Monoclinic CoCu2Au3In6 from first principles

CoCu2Au3In6 was derived from CoAuIn2 (Cmmm; itself made from NiIn by substitution) by replacing 66.7% of the Co by Cu in an ordered pattern.

The geometry is from PBE (420 eV cutoff) under symmetry constraints. Values from the machine-learned potential SevenNet-0 follow a separate relaxation.

Computing times, on virtual CPUs of a shared Intel Xeon (Granite Rapids) server
Method | k-points | One run
PBE | 6×6×3 | 46 s on 6 CPUs
r2SCAN | 6×6×3 | 4.4 min on 2 CPUs
SevenNet-0 | n/a | under 1 s on 1 CPU
One run is the wall time to compute the 12-atom cell from scratch, at fixed geometry with those k-points, plus any analysis of its bands, orbitals and charges, which differs between methods.

The density of states is a broadened average over interpolated bands, and can be 20% or more from the value at the Fermi level itself. The properties listed below are for a state with no moment on Co.

The crystal is monoclinic (P2/m). Its primitive cell in fractional coordinates:
a, b, c = 5.474, 5.618, 9.341 Å; α, β, γ = 90°, 90°, 118.13°
Cu 0 0.5 0
Cu 0.5 0.5 0.5
Co 0.5 0 0
In 0.6653 0.3131 0.2398
In 0.3347 0.6869 0.2398
In 0 0 0
In 0.6653 0.3131 0.7602
In 0.3347 0.6869 0.7602
In 0 0 0.5
Au 0.5 0.5 0
Au 0 0.5 0.5
Au 0.5 0 0.5

Formation energy (eV/atom): PBE gives −0.049, SevenNet-0 gives −0.072
Volume per atom (Å³): PBE gives 21.11, SevenNet-0 gives 21.10
Bulk modulus (GPa): SevenNet-0 gives 79
Density of states within 0.4 eV of E_F (states/eV per atom): PBE gives 0.43

It has no band gap in PBE.

At 0 K, SevenNet-0 finds it unstable, with imaginary vibration at the zone centre (down to 38i cm⁻¹). Its PBE energy of mixing from CoAuIn2 and CuAuIn2 in the Cmmm structure is −15 meV/atom.